HfZrAs2Br2 (P2/m)

The starting structure is that of HfS2 (P-3m1), with half of the Hf replaced by Zr and S replaced by equal parts of As and Br in one ordered arrangement.

We optimised the atoms and lattice with plane-wave PBE+D3(BJ) in VASP, keeping the symmetry.

Computing times, on virtual CPUs of a shared server
Method | k-points | One run
PBE+D3(BJ) (VASP) | 6×11×6 | 2.6 min on 1 CPU
One run is the wall time to compute the 6-atom cell from scratch, at fixed geometry with those k-points, plus any analysis of its bands, orbitals and charges, which differs between methods.

The density of states is a broadened average over interpolated bands, and can be 20% or more from the value at the Fermi level itself. The formation energy's elemental references include the Br2 molecule.

The crystal is monoclinic, P2/m (No. 10), with a = 6.230 Å, b = 3.535 Å, c = 6.477 Å, β = 93.2°. Its sites are As 2n (0.739, 1/2, 0.163); Br 2m (0.282, 0, 0.336); Zr 1f (0, 1/2, 1/2); Hf 1a (0, 0, 0).

Formation energy (eV/atom): PBE+D3(BJ) gives −0.916
Volume per atom (Å³): PBE+D3(BJ) gives 23.74
Density of states at E_F (states/eV per atom): PBE+D3(BJ) gives 0.30

It has no band gap in PBE+D3(BJ), and the states at the Fermi level are mainly Zr d and As p.